Relaxed structures from a DFT study of C on O's site in HfSiO4 (I41/amd)

They can include metastable forms and reference structures, such as a clean host or a free molecule. Learned potentials proposed many of the starting structures, and made any amorphous part.

A periodic cell (CHf16O63Si16, net moment 2 μB), relaxed in HSE06:
96
Lattice="6.5812 -6.5812 5.9708 6.5812 6.5812 5.9708 -6.5812 -6.5812 5.9708" pbc="T T T"
O -1.223 -1.693 2.653
O 1.223 -1.693 2.654
Si 0 -1.645 3.712
Hf 3.292 1.651 3.741
O 3.284 -0.433 4.143
O 3.306 -2.863 4.151
O 0 -2.847 4.81
O 0 -0.415 4.775
Hf 0 -4.924 5.233
Si 3.293 -1.645 5.219
O -4.523 -4.949 5.646
O -2.09 -4.937 5.644
O 2.091 -4.938 5.643
O 4.523 -4.949 5.645
O 4.509 1.637 5.639
O 2.084 1.639 5.661
O 2.081 -1.642 6.293
O 4.505 -1.641 6.298
Si -3.305 -4.939 6.719
Si 3.306 -4.939 6.718
Hf 0 -1.642 6.696
Hf 6.582 -1.642 6.71
Si 3.301 1.64 6.724
Hf 6.582 4.824 6.655
O 0.001 -6.14 7.129
O 0.001 -3.719 7.13
O 6.582 -3.691 7.121
O 6.581 0.404 7.14
O 6.581 2.796 7.121
C 6.581 -6.254 7.276
O -3.32 -6.147 7.8
O 3.32 -6.146 7.801
O -3.297 -3.723 7.788
O 3.297 -3.723 7.788
O 3.306 0.43 7.8
O 3.3 2.851 7.799
Hf -3.301 -8.232 8.205
Hf 3.302 -8.231 8.206
Si 0 -4.931 8.207
Hf 3.293 -1.649 8.208
Si 6.582 1.611 8.219
Si 6.582 -4.798 8.297
O -1.216 -8.222 8.619
O 1.216 -8.221 8.619
O -1.215 -1.651 8.602
O 1.215 -1.65 8.602
O 5.369 -1.645 8.634
O 7.794 -1.644 8.634
O -1.214 -4.943 9.28
O 1.214 -4.943 9.279
O 5.37 1.635 9.293
O 7.792 1.635 9.294
O 5.359 -4.794 9.359
O 7.804 -4.795 9.359
Si 0 -8.23 9.688
Hf 3.29 -4.93 9.714
Si 0 -1.653 9.67
Si 6.581 -1.63 9.71
Hf 3.295 1.643 9.705
Hf 9.867 1.643 9.702
O 3.275 -9.445 10.121
O 3.299 -7.014 10.114
O 3.284 -2.856 10.114
O 9.879 -2.856 10.114
O 3.286 -0.432 10.118
O 9.877 -0.433 10.118
O 0 -2.882 10.733
O 0 -0.441 10.742
O 0 -9.443 10.761
O 0 -7.022 10.771
O 6.582 -2.822 10.811
O 6.581 -0.412 10.779
Hf 0.001 -11.514 11.14
Si 3.289 -8.226 11.19
Hf 0.001 -4.962 11.182
Hf 6.58 -4.912 11.22
Si 3.294 -1.647 11.19
Si 9.869 -1.647 11.191
O 2.073 -4.945 11.61
O 4.497 -4.942 11.633
O 2.077 -8.222 12.267
O 4.501 -8.224 12.263
O 2.081 -1.673 12.259
O 11.082 -1.674 12.259
O 4.502 -1.635 12.271
O 8.661 -1.635 12.272
Si 3.28 -4.941 12.695
Hf 6.581 -1.63 12.686
O 6.581 -6.149 13.099
O 6.582 -3.718 13.108
O 3.276 -6.152 13.771
O 3.281 -3.73 13.77
Hf 3.288 -8.23 14.177
Si 6.581 -4.938 14.172
O 5.367 -4.938 15.245
O 7.796 -4.938 15.244

A periodic cell (CHf16O63Si16, charge -1, net moment 1 μB), relaxed in HSE06:
96
Lattice="6.5812 -6.5812 5.9708 6.5812 6.5812 5.9708 -6.5812 -6.5812 5.9708" pbc="T T T"
O -1.236 -1.736 2.675
O 1.236 -1.736 2.676
Si 0 -1.649 3.71
Hf 3.279 1.652 3.736
O 3.285 -0.43 4.144
O 3.31 -2.858 4.151
O 0 -2.849 4.82
O 0 -0.419 4.774
Hf 0 -4.928 5.23
Si 3.295 -1.643 5.219
O -4.489 -4.915 5.629
O 4.489 -4.915 5.628
O 4.503 1.639 5.638
O -2.074 -4.942 5.652
O 2.074 -4.942 5.651
O 2.083 1.639 5.661
O 2.08 -1.641 6.287
O 4.5 -1.63 6.303
Si -3.295 -4.935 6.719
Si 3.296 -4.935 6.719
Hf 0 -1.649 6.687
Hf 6.582 -1.646 6.715
Si 3.299 1.641 6.724
Hf 6.582 4.918 6.669
O 0 -6.151 7.138
C 6.581 -6.196 7.132
O 0 -3.73 7.13
O 6.581 0.414 7.144
O 6.581 2.817 7.121
O 6.581 -3.622 7.199
O -3.316 -6.146 7.797
O 3.317 -6.145 7.798
O -3.292 -3.72 7.791
O 3.292 -3.721 7.791
O 3.307 0.428 7.796
O 3.294 2.853 7.797
Hf -3.307 -8.231 8.207
Hf 3.307 -8.23 8.208
Si 0 -4.939 8.212
Hf 3.297 -1.648 8.207
Si 6.582 1.631 8.214
Si 6.582 -4.868 8.255
O -1.214 -8.233 8.627
O 1.214 -8.233 8.627
O -1.217 -1.677 8.584
O 1.217 -1.676 8.583
O 5.361 -1.616 8.65
O 7.802 -1.616 8.651
O -1.219 -4.946 9.278
O 1.219 -4.946 9.278
O 5.37 1.642 9.293
O 7.793 1.642 9.293
O 5.361 -4.815 9.354
O 7.801 -4.815 9.355
Si 0 -8.24 9.705
Hf 3.302 -4.928 9.71
Si 0 -1.682 9.653
Si 6.581 -1.626 9.714
Hf 3.283 1.649 9.709
Hf 9.88 1.649 9.706
O 3.272 -9.44 10.122
O 3.297 -7.011 10.115
O 3.287 -2.854 10.116
O 9.876 -2.854 10.116
O 3.281 -0.43 10.119
O 9.883 -0.431 10.119
O 0 -2.9 10.719
O 0 -0.461 10.686
O 0 -9.435 10.792
O 0 -7.01 10.765
O 6.582 -2.823 10.812
O 6.581 -0.414 10.789
Hf 0.001 -11.569 11.23
Si 3.287 -8.224 11.189
Hf 0.001 -4.945 11.195
Hf 6.58 -4.913 11.199
Si 3.295 -1.644 11.192
Si 9.868 -1.644 11.193
O 2.079 -4.942 11.609
O 4.499 -4.942 11.632
O 2.081 -8.211 12.273
O 4.502 -8.223 12.257
O 2.089 -1.671 12.265
O 11.074 -1.672 12.265
O 4.505 -1.635 12.271
O 8.658 -1.635 12.271
Si 3.282 -4.94 12.695
Hf 6.581 -1.642 12.696
O 6.582 -6.156 13.093
O 6.582 -3.729 13.11
O 3.275 -6.154 13.767
O 3.287 -3.728 13.768
Hf 3.284 -8.228 14.176
Si 6.581 -4.95 14.184
O 5.352 -4.955 15.232
O 7.811 -4.955 15.231

A periodic cell (CHf16O63Si16, charge -2), relaxed in HSE06:
96
Lattice="6.5812 -6.5812 5.9708 6.5812 6.5812 5.9708 -6.5812 -6.5812 5.9708" pbc="T T T"
O -1.244 -1.743 2.691
O 1.245 -1.743 2.692
Si 0 -1.65 3.709
Hf 3.267 1.651 3.733
O 3.3 -2.849 4.141
O 3.287 -0.425 4.145
O 0 -2.848 4.823
O 0 -0.426 4.781
Hf -0.001 -4.929 5.225
Si 3.294 -1.64 5.215
O -4.453 -4.867 5.591
O 4.453 -4.867 5.591
O 4.499 1.639 5.633
O -2.058 -4.944 5.663
O 2.059 -4.945 5.662
O 2.083 1.64 5.666
O 2.08 -1.643 6.283
O 4.496 -1.63 6.302
Si -3.296 -4.933 6.714
Si 3.296 -4.933 6.713
Hf 6.582 -1.655 6.708
Hf 0 -1.645 6.688
Si 3.301 1.641 6.724
Hf 6.582 5.013 6.683
O 0 -6.157 7.144
C 6.581 -6.191 7.126
O 0.001 -3.729 7.134
O 6.581 0.413 7.147
O 6.582 2.819 7.114
O 6.582 -3.601 7.239
O -3.301 -6.144 7.793
O 3.302 -6.144 7.793
O -3.297 -3.719 7.791
O 3.297 -3.719 7.791
O 3.317 0.423 7.788
O 3.295 2.854 7.794
Hf -3.315 -8.227 8.198
Hf 3.316 -8.227 8.2
Si 0 -4.941 8.215
Si 6.582 -4.911 8.238
Hf 3.3 -1.644 8.207
Si 6.582 1.641 8.208
O -1.215 -8.242 8.632
O 1.215 -8.241 8.632
O -1.219 -1.679 8.578
O 1.22 -1.679 8.578
O 5.357 -1.608 8.655
O 7.806 -1.607 8.656
O -1.223 -4.946 9.274
O 1.224 -4.947 9.274
O 5.369 1.645 9.292
O 7.793 1.645 9.293
O 5.37 -4.82 9.372
O 7.793 -4.821 9.372
Si 0 -1.695 9.648
Si 0 -8.253 9.717
Hf 3.315 -4.93 9.706
Si 6.581 -1.625 9.713
Hf 3.273 1.655 9.705
Hf 9.89 1.655 9.702
O 3.282 -9.431 10.112
O 3.295 -7.006 10.115
O 3.295 -2.854 10.112
O 9.868 -2.854 10.112
O 3.28 -0.432 10.121
O 9.883 -0.432 10.121
O 0 -2.915 10.695
O 0 -0.466 10.669
O 0 -9.438 10.811
O 0 -7.006 10.76
O 6.582 -2.82 10.812
O 6.581 -0.413 10.789
Si 3.287 -8.221 11.185
Hf 0.001 -4.931 11.204
Hf 6.581 -4.915 11.198
Si 3.3 -1.647 11.193
Si 9.863 -1.647 11.193
Hf 0.001 -11.632 11.348
O 2.082 -4.943 11.604
O 4.499 -4.941 11.637
O 2.085 -8.211 12.272
O 4.502 -8.225 12.254
O 2.105 -1.693 12.267
O 11.057 -1.694 12.268
O 4.516 -1.635 12.266
O 8.647 -1.634 12.267
Si 3.28 -4.94 12.695
Hf 6.581 -1.649 12.704
O 6.582 -6.161 13.09
O 6.582 -3.732 13.111
O 3.264 -6.159 13.759
O 3.286 -3.727 13.765
Hf 3.282 -8.225 14.176
Si 6.581 -4.957 14.19
O 5.335 -4.967 15.205
O 7.828 -4.967 15.205

A periodic cell (CHf16O63Si16, charge +6), relaxed in DD-RSH-CAM:
96
Lattice="6.5812 -6.5812 5.9708 6.5812 6.5812 5.9708 -6.5812 -6.5812 5.9708" pbc="T T T"
O -1.188 -1.612 2.571
O 1.188 -1.638 2.602
Si -0.006 -1.653 3.692
Hf 3.432 1.339 3.914
O 3.317 -2.972 4.109
O 3.316 -0.608 4.183
O 0.007 -2.868 4.769
O -0.014 -0.457 4.777
Si 3.288 -1.827 5.246
Hf -0.068 -4.907 5.263
O 2.517 -4.999 5.535
O -4.563 -5.04 5.674
O -2.136 -4.827 5.745
O 4.548 1.577 5.692
O 2.136 1.518 5.753
O 4.501 -1.826 6.306
O 2.084 -1.714 6.311
O 5.104 -4.862 6.644
Hf 6.54 -1.531 6.642
Hf 0.037 -1.663 6.707
Hf 6.565 4.727 6.714
Si -3.381 -4.951 6.777
Si 3.349 1.592 6.791
Si 3.333 -4.976 6.871
O 0.018 -6.096 7.126
O 0.067 -3.725 7.11
O 6.58 2.78 7.145
O 6.623 0.415 7.156
O 6.765 -3.797 7.563
O 3.206 -6.211 7.841
C 5.726 -4.513 7.778
O 3.356 2.81 7.83
O -3.237 -6.13 7.85
O 3.155 -3.752 7.865
O 3.369 0.399 7.856
Hf -3.298 -8.265 8.178
Hf 3.276 -8.285 8.211
Si -0.004 -4.901 8.212
Si 6.566 1.598 8.243
Hf 3.234 -1.647 8.259
O 7.807 -1.772 8.586
O 5.373 -1.565 8.562
O -1.208 -8.247 8.65
O 1.187 -8.246 8.663
O -1.209 -1.683 8.664
O 1.18 -1.561 8.668
O 5.347 -4.879 8.87
Si 8.061 -3.445 9.006
O 1.163 -4.963 9.318
O -1.222 -4.863 9.268
O 5.39 1.605 9.348
O 7.763 1.577 9.317
O 7.984 -5.002 9.435
Hf 9.79 1.621 9.514
Si -0.015 -8.243 9.73
Hf 3.185 -4.968 9.705
Si 6.498 -1.575 9.666
Hf 3.345 1.623 9.704
Si -0.008 -1.615 9.753
O 9.496 -2.935 10.041
O 9.887 -0.503 10.032
O 3.259 -9.464 10.119
O 3.332 -7.044 10.108
O 3.309 -2.848 10.119
O 3.303 -0.43 10.161
O 6.823 -3.067 10.252
O 0.005 -9.446 10.839
O -0.062 -7.022 10.786
O 0.022 -2.858 10.791
O 6.562 -0.517 10.828
Hf 0.169 -11.508 10.928
O -0.053 -0.421 10.9
Si 3.284 -8.245 11.172
Hf 6.691 -5.059 11.21
Hf 0.038 -4.938 11.182
Si 3.295 -1.654 11.209
Si 9.767 -1.683 11.153
O 4.552 -4.923 11.456
O 2.106 -4.943 11.576
O 2.077 -8.179 12.249
O 11.022 -1.753 12.173
O 4.504 -8.285 12.261
O 4.523 -1.683 12.269
O 8.597 -1.673 12.259
O 2.078 -1.643 12.28
Si 3.37 -4.902 12.566
Hf 6.57 -1.576 12.818
O 6.562 -3.723 12.996
O 6.532 -6.152 13.082
O 3.359 -6.113 13.651
O 3.31 -3.742 13.681
O 2.813 -10.262 13.788
Hf 3.43 -8.091 14.061
Si 6.547 -4.908 14.095
O 7.791 -4.912 15.157
O 5.386 -4.929 15.263

A periodic cell (CHf16O63Si16, charge +5, net moment 1 μB), relaxed in DD-RSH-CAM:
96
Lattice="6.5812 -6.5812 5.9708 6.5812 6.5812 5.9708 -6.5812 -6.5812 5.9708" pbc="T T T"
O -1.189 -1.689 2.555
O 1.208 -1.444 2.609
Si 1.653 0.056 3.252
Si -0.106 -1.707 3.696
Hf 3.468 1.968 3.905
O 3.256 -2.794 4.068
O 2.976 -0.367 4.183
O 0.291 -0.264 4.356
O -0.051 -2.779 4.837
Hf -0.045 -4.965 5.244
Si 3.204 -1.674 5.231
O 2.057 -4.902 5.615
O 4.49 -4.948 5.594
O -2.209 -5.068 5.737
O -4.654 -4.938 5.696
O 4.552 1.71 5.701
O 2.141 1.777 5.715
O 4.454 -1.583 6.227
O 2.014 -1.673 6.306
Hf 6.521 4.727 6.609
Si 3.272 -4.919 6.677
Hf 6.555 -1.572 6.714
Si -3.455 -4.965 6.773
Si 3.333 1.684 6.788
Hf -0.027 -1.709 6.851
O -0.005 -6.155 7.116
O -0.054 -3.753 7.148
O 6.574 0.432 7.136
O 6.623 2.811 7.149
O 6.393 -3.964 7.182
O 3.308 -6.115 7.776
O -3.27 -3.773 7.847
O 3.278 -3.713 7.75
O 3.31 0.452 7.813
O -3.746 -6.243 7.875
O 3.342 2.88 7.852
Hf -3.145 -8.438 8.042
C 6.114 -4.773 8.056
Hf 3.244 -8.225 8.226
Si -0.012 -4.969 8.2
Hf 3.271 -1.628 8.206
Si 6.562 1.61 8.243
O -1.219 -8.19 8.627
O 1.184 -8.245 8.625
O 7.764 -1.67 8.575
O 5.369 -1.65 8.575
O -1.225 -1.601 8.663
O 1.171 -1.629 8.666
O 5.455 -4.727 9.09
O -1.201 -5.016 9.293
O 1.19 -4.948 9.274
O 5.367 1.646 9.331
O 7.774 1.679 9.286
O 7.994 -4.956 9.406
Hf 3.222 -4.932 9.633
Si -0.005 -8.226 9.704
Si -0.025 -1.612 9.741
Si 6.569 -1.627 9.662
Hf 3.277 1.63 9.732
Hf 9.833 1.641 9.669
O 3.296 -9.452 10.147
O 3.32 -7.037 10.085
O 3.297 -2.871 10.069
O 9.89 -2.695 10.137
O 3.242 -0.456 10.109
O 9.816 -0.358 10.095
O 6.604 -2.824 10.75
O -0.04 -9.419 10.803
O 0.005 -7.026 10.782
O -0.061 -2.881 10.757
O 6.577 -0.432 10.751
O -0.01 -0.452 10.898
Hf -0.053 -11.469 10.982
Si 3.263 -1.677 11.145
Si 3.292 -8.23 11.19
Hf 0.056 -4.991 11.189
Hf 6.651 -4.804 11.221
Si 9.857 -1.497 11.217
O 4.544 -4.975 11.487
O 2.112 -4.969 11.559
O 2.071 -1.754 12.243
O 4.492 -1.661 12.225
O 2.077 -8.243 12.262
O 4.516 -8.184 12.254
O 8.664 -1.587 12.286
O 11.08 -1.57 12.254
Si 3.351 -5.015 12.589
Hf 6.617 -1.62 12.654
O 6.599 -6.144 12.981
O 6.562 -3.718 13.071
O 3.298 -6.166 13.708
O 3.337 -3.806 13.676
Hf 3.262 -8.189 14.137
Si 6.581 -4.966 14.094
O 5.369 -4.957 15.17
O 7.761 -4.953 15.202

A periodic cell (CHf16O63Si16, charge +4), relaxed in DD-RSH-CAM:
96
Lattice="6.5812 -6.5812 5.9708 6.5812 6.5812 5.9708 -6.5812 -6.5812 5.9708" pbc="T T T"
O 1.181 -1.591 2.632
O -1.203 -1.643 2.666
Si 0.008 -1.626 3.752
Hf 3.386 1.55 3.893
O 3.278 -2.868 4.137
O 3.264 -0.471 4.194
O 0.026 -2.826 4.825
O 0.017 -0.386 4.795
Hf 0.033 -4.915 5.234
Si 3.259 -1.694 5.24
O 2.124 -4.905 5.629
O -4.54 -5.108 5.659
O 4.576 -4.963 5.733
O -2.095 -4.892 5.691
O 2.145 1.62 5.722
O 4.544 1.599 5.701
O 2.083 -1.679 6.341
O 4.481 -1.692 6.29
Hf 6.502 -1.564 6.591
Si -3.322 -5.043 6.69
Si 3.297 -4.952 6.731
Hf 0.035 -1.644 6.739
Hf 6.578 4.787 6.745
Si 3.347 1.62 6.795
O -0.003 -6.117 7.117
O 0.002 -3.706 7.148
O 6.831 -3.701 7.07
O 6.586 2.802 7.147
O 6.635 0.409 7.165
O -3.675 -3.716 7.704
O 3.197 -6.168 7.794
O 3.328 -3.775 7.849
O 3.337 0.415 7.846
O 3.344 2.83 7.847
O -3.27 -6.111 7.871
C 5.967 -5.912 7.94
Hf 3.257 -8.256 8.222
Hf -3.287 -8.242 8.199
Si -0.035 -4.921 8.196
Si 7.911 -3.632 8.225
Hf 3.285 -1.662 8.249
Si 6.604 1.607 8.246
O -1.219 -8.192 8.605
O 1.191 -8.196 8.605
O 5.42 -1.643 8.575
O 7.812 -2.053 8.734
O -1.15 -1.582 8.671
O 1.227 -1.604 8.688
O 5.433 -5.405 8.782
O -1.234 -4.888 9.276
O 1.148 -4.934 9.309
O 5.411 1.63 9.329
O 7.823 1.636 9.29
O 7.868 -4.708 9.382
Si -0.017 -8.184 9.66
Hf 3.122 -4.958 9.699
Hf 3.324 1.627 9.724
Hf 9.879 1.667 9.705
Si 6.489 -1.698 9.755
Si 0.042 -1.587 9.78
O 3.289 -7.026 10.129
O 3.297 -2.874 10.132
O 9.971 -2.869 10.088
O 3.332 -0.461 10.133
O 9.864 -0.449 10.11
O 3.24 -9.444 10.174
O -0.017 -9.384 10.739
O -0.037 -6.986 10.752
O 6.425 -2.917 10.785
O 0.011 -2.841 10.808
O 6.642 -0.468 10.753
O 0.004 -0.414 10.919
Hf 0.017 -11.437 11.099
Si 3.27 -8.22 11.228
Hf 0.02 -4.92 11.21
Si 3.29 -1.662 11.208
Si 9.89 -1.677 11.191
Hf 6.678 -4.934 11.334
O 4.531 -4.951 11.498
O 2.1 -4.934 11.615
O 8.662 -1.726 12.24
O 4.498 -8.24 12.308
O 2.076 -8.146 12.33
O 2.079 -1.648 12.287
O 4.492 -1.62 12.283
O 11.082 -1.642 12.292
Si 3.361 -4.907 12.637
Hf 6.576 -1.622 12.698
O 6.601 -6.128 13.13
O 6.605 -3.73 13.122
O 3.362 -6.099 13.748
O 3.344 -3.722 13.729
Hf 3.46 -8.073 14.195
Si 6.599 -4.924 14.201
O 5.396 -4.923 15.276
O 7.799 -4.917 15.273

A periodic cell (CHf16O63Si16, charge +3, net moment 1 μB), relaxed in DD-RSH-CAM:
96
Lattice="6.5812 -6.5812 5.9708 6.5812 6.5812 5.9708 -6.5812 -6.5812 5.9708" pbc="T T T"
O 1.133 -1.302 2.54
O -1.216 -1.756 2.569
Si 1.094 0.472 2.702
Si -0.097 -1.622 3.681
Hf 3.459 1.786 3.943
O 3.2 -2.807 4.091
O 3.249 -0.399 4.104
O 0.148 -0.129 4.238
O 0.01 -2.695 4.829
Hf -0.031 -4.961 5.234
Si 3.247 -1.607 5.199
O 4.437 -4.952 5.559
O -4.596 -4.867 5.603
O 2.035 -4.916 5.617
O -2.178 -5.038 5.737
O 4.582 1.678 5.729
O 2.159 1.699 5.785
O 2.043 -1.575 6.287
O 4.471 -1.646 6.261
Hf 6.494 4.728 6.621
Si -3.449 -4.875 6.727
Si 3.257 -4.927 6.674
Hf 6.558 -1.678 6.732
Hf 0.004 -1.703 6.841
Si 3.368 1.659 6.818
O 0.011 -6.153 7.115
O 6.462 -4.114 7.088
O -0.018 -3.752 7.145
O 6.633 2.79 7.146
O 6.591 0.385 7.154
O 3.269 -6.138 7.749
O 3.242 -3.716 7.741
O -3.944 -6.112 7.783
O -3.236 -3.741 7.835
C 6.216 -5.129 7.931
O 3.366 0.437 7.853
O 3.348 2.867 7.868
Hf -3.225 -8.319 8.167
Hf 3.241 -8.225 8.226
Si 0.032 -4.97 8.208
Hf 3.293 -1.645 8.205
Si 6.568 1.586 8.235
O -1.221 -8.207 8.633
O 1.18 -8.246 8.634
O 5.378 -1.673 8.588
O 7.77 -1.708 8.603
O -1.206 -1.612 8.661
O 1.189 -1.649 8.667
O 5.415 -4.891 8.963
O -1.168 -5.026 9.285
O 1.237 -4.958 9.278
O 5.38 1.651 9.335
O 7.773 1.662 9.291
O 8.04 -4.812 9.542
Hf 3.343 -4.933 9.612
Si -0.011 -8.239 9.712
Si -0.012 -1.639 9.742
Si 6.568 -1.646 9.68
Hf 3.268 1.635 9.739
Hf 9.84 1.642 9.669
O 3.332 -7.029 10.091
O 3.329 -2.862 10.093
O 9.918 -2.783 10.149
O 3.243 -0.456 10.132
O 9.803 -0.408 10.093
O 3.305 -9.437 10.153
O -0.038 -9.44 10.796
O 0.014 -7.053 10.803
O -0.048 -2.9 10.76
O 6.548 -2.815 10.792
O 6.569 -0.431 10.75
O -0.012 -0.472 10.885
Hf -0.074 -11.489 11.065
Si 3.307 -8.217 11.2
Hf 0.1 -5.017 11.191
Hf 6.673 -4.808 11.217
Si 3.26 -1.671 11.184
Si 9.837 -1.574 11.202
O 4.559 -4.935 11.519
O 2.135 -4.953 11.579
O 2.095 -8.249 12.279
O 4.538 -8.179 12.256
O 2.048 -1.751 12.256
O 4.454 -1.591 12.294
O 8.642 -1.635 12.277
O 11.053 -1.601 12.256
Si 3.36 -4.957 12.623
Hf 6.58 -1.629 12.681
O 6.588 -6.158 12.998
O 6.573 -3.725 13.096
O 3.316 -6.139 13.723
O 3.325 -3.743 13.715
Si 6.58 -4.975 14.116
Hf 3.275 -8.209 14.165
O 5.366 -4.966 15.188
O 7.767 -4.983 15.205

A periodic cell (CHf16O63Si16, charge +2), relaxed in DD-RSH-CAM:
96
Lattice="6.5812 -6.5812 5.9708 6.5812 6.5812 5.9708 -6.5812 -6.5812 5.9708" pbc="T T T"
C 0 -0.325 1.981
O -1.081 -1.204 2.615
O 1.081 -1.205 2.614
Hf 3.302 1.667 3.744
Si 0 -1.515 3.841
O 3.219 -2.816 4.104
O 3.307 -0.427 4.14
O 0 -2.826 4.695
O 0.001 -0.372 4.918
Hf -0.001 -4.941 5.205
Si 3.285 -1.635 5.214
O -4.514 -4.968 5.625
O 4.514 -4.968 5.624
O -2.094 -4.915 5.627
O 2.094 -4.915 5.626
O 4.524 1.651 5.635
O 2.105 1.677 5.681
O 4.505 -1.682 6.277
O 2.082 -1.629 6.29
Hf 6.582 4.673 6.478
Si -3.304 -4.926 6.704
Si 3.304 -4.926 6.703
Hf 6.583 -1.69 6.728
Si 3.324 1.662 6.726
Hf -0.001 -1.607 6.753
O 0.001 -6.125 7.094
O 6.581 -4.098 7.1
O 0.001 -3.708 7.107
O 6.581 0.365 7.121
O 6.581 2.776 7.143
O -3.319 -6.136 7.778
O 3.319 -6.135 7.778
O -3.294 -3.726 7.784
O 3.295 -3.727 7.784
O 3.325 0.451 7.796
O 3.345 2.876 7.797
Hf -3.213 -8.195 8.191
Hf 3.213 -8.194 8.194
Si 0 -4.923 8.176
Hf 3.297 -1.646 8.197
Si 6.582 1.555 8.209
Si 6.581 -5.047 8.392
O -1.2 -8.223 8.619
O 1.2 -8.223 8.618
O 5.388 -1.708 8.598
O 7.775 -1.708 8.599
O -1.208 -1.602 8.599
O 1.208 -1.602 8.598
O -1.203 -4.968 9.255
O 1.203 -4.968 9.254
O 5.381 1.611 9.277
O 7.782 1.611 9.278
O 5.357 -4.864 9.395
O 7.806 -4.865 9.395
Si 0 -1.617 9.649
Si 0 -8.241 9.695
Hf 3.28 -4.915 9.718
Si 6.581 -1.655 9.689
Hf 3.311 1.642 9.697
Hf 9.852 1.642 9.693
O 3.363 -9.397 10.074
O 3.274 -7.008 10.111
O 3.273 -2.842 10.111
O 9.89 -2.841 10.111
O 3.297 -0.438 10.112
O 9.866 -0.439 10.111
O 0 -2.903 10.637
O 6.582 -0.427 10.74
O 0 -9.444 10.781
O 0 -7.057 10.777
O 6.582 -2.813 10.81
O 0 -0.452 10.78
Hf 0.001 -11.494 11.084
Hf 0.001 -5.03 11.128
Si 3.297 -8.217 11.184
Si 3.287 -1.641 11.184
Si 9.876 -1.641 11.185
Hf 6.58 -4.861 11.284
O 2.057 -4.93 11.606
O 4.477 -4.905 11.653
O 2.077 -8.264 12.246
O 4.501 -8.21 12.259
O 2.079 -1.68 12.267
O 11.083 -1.68 12.268
O 4.491 -1.623 12.269
O 8.672 -1.624 12.27
Si 3.258 -4.919 12.697
Hf 6.58 -1.608 12.651
O 6.582 -6.105 13.135
O 6.582 -3.682 13.119
O 3.256 -6.131 13.767
O 3.237 -3.705 13.768
Hf 3.285 -8.227 14.164
Si 6.581 -4.894 14.177
O 5.372 -4.892 15.243
O 7.791 -4.892 15.242

A periodic cell (CHf16O63Si16, charge +1, net moment 1 μB), relaxed in DD-RSH-CAM:
96
Lattice="6.5812 -6.5812 5.9708 6.5812 6.5812 5.9708 -6.5812 -6.5812 5.9708" pbc="T T T"
O -1.209 -1.663 2.641
O 1.204 -1.647 2.638
Si -0.002 -1.63 3.718
Hf 3.311 1.652 3.745
O 3.289 -0.444 4.144
O 3.307 -2.861 4.151
O 0.003 -2.836 4.795
O -0.002 -0.41 4.778
Hf 0 -4.922 5.23
Si 3.293 -1.649 5.221
O -2.115 -4.935 5.636
O 2.12 -4.936 5.635
O 4.508 1.636 5.638
O -4.555 -4.982 5.682
O 4.56 -4.986 5.685
O 2.095 1.642 5.66
O 2.086 -1.643 6.293
O 4.501 -1.649 6.295
Hf 6.581 4.742 6.641
Si -3.312 -4.939 6.721
Si 3.315 -4.941 6.722
Hf -0.001 -1.641 6.702
Hf 6.583 -1.631 6.707
Si 3.305 1.64 6.721
O 0.001 -6.127 7.117
O 0.001 -3.724 7.124
O 6.581 -3.718 7.102
O 6.581 0.398 7.14
O 6.582 2.771 7.128
C 6.581 -6.313 7.416
O -3.337 -6.141 7.801
O 3.338 -6.141 7.803
O -3.292 -3.731 7.789
O 3.293 -3.732 7.789
O 3.308 0.438 7.798
O 3.313 2.845 7.795
Hf -3.286 -8.232 8.205
Hf 3.286 -8.233 8.21
Si 0 -4.929 8.197
Hf 3.288 -1.651 8.207
Si 6.582 1.587 8.224
Si 6.581 -4.705 8.343
O -1.206 -8.214 8.612
O 1.205 -8.214 8.611
O 5.379 -1.658 8.63
O 7.784 -1.658 8.631
O -1.205 -1.638 8.611
O 1.204 -1.637 8.61
O -1.203 -4.95 9.274
O 1.203 -4.95 9.274
O 5.356 -4.788 9.346
O 7.806 -4.793 9.345
O 5.379 1.627 9.291
O 7.785 1.627 9.292
Si 0 -8.219 9.678
Hf 3.271 -4.929 9.72
Si 0 -1.636 9.681
Si 6.581 -1.628 9.708
Hf 3.308 1.636 9.695
Hf 9.857 1.635 9.691
O 3.273 -9.443 10.122
O 3.293 -7.024 10.116
O 3.273 -2.85 10.117
O 9.889 -2.849 10.117
O 3.286 -0.437 10.116
O 9.877 -0.438 10.116
O 0 -9.43 10.744
O -0.001 -2.881 10.729
O -0.001 -7.028 10.766
O 6.582 -2.822 10.8
O -0.001 -0.441 10.77
O 6.582 -0.419 10.776
Hf 0.004 -11.478 11.086
Si 3.288 -8.23 11.191
Hf 0.002 -4.981 11.17
Hf 6.58 -4.914 11.247
Si 3.285 -1.644 11.188
Si 9.877 -1.644 11.189
O 2.073 -4.945 11.611
O 4.487 -4.939 11.633
O 2.08 -8.231 12.264
O 4.496 -8.225 12.262
O 2.072 -1.657 12.257
O 11.09 -1.657 12.258
O 4.485 -1.636 12.269
O 8.677 -1.636 12.27
Si 3.276 -4.941 12.693
Hf 6.58 -1.626 12.674
O 6.582 -6.135 13.099
O 6.582 -3.721 13.103
O 3.274 -6.143 13.769
O 3.267 -3.734 13.766
Hf 3.293 -8.231 14.173
Si 6.581 -4.93 14.163
O 5.377 -4.923 15.24
O 7.787 -4.924 15.238
